Crystal record: PdMoTe4 (P-3m1)

This crystal was derived from PtMoSe4 (P-3m1; itself made from PtSe2 by substitution) by replacing Se by Te, then replacing Pt by Pd.

We optimised the atoms and lattice with plane-wave rev-vdW-DF2 in VASP, keeping the symmetry. We then ran r2SCAN (GPAW) on the result.

Computing times, on virtual CPUs of a shared server
Method | k-points | One run
rev-vdW-DF2 (VASP) | 12×12×3 | not given
r2SCAN (GPAW) | 12×12×3 | 5.6 min on 4 CPUs
One run is the wall time to compute the 6-atom cell from scratch, at fixed geometry with those k-points, plus any analysis of its bands, orbitals and charges, which differs between methods.

A machine-learned potential finds that this structure, once disturbed, distorts and gains at least 92 meV per atom. The density of states is a broadened average over interpolated bands, and can be 20% or more from the value at the Fermi level itself.

The crystal is trigonal (P-3m1). Its primitive cell in fractional coordinates:
a, b, c = 3.831, 3.831, 11.956 Å; α, β, γ = 90°, 90°, 120°
Te 0.6667 0.3333 0.3742
Te 0.3333 0.6667 0.1405
Te 0.6667 0.3333 0.8595
Te 0.3333 0.6667 0.6258
Mo 0 0 0
Pd 0 0 0.5

Property | rev-vdW-DF2 | r2SCAN
Formation energy (eV/atom) | −0.109 | n/a
Volume per atom (Å³) | 25.33 | n/a
Density of states at E_F (states/eV per atom) | 0.65 | 0.57

It has no band gap in rev-vdW-DF2, and the states at the Fermi level are mainly Mo d and Te p.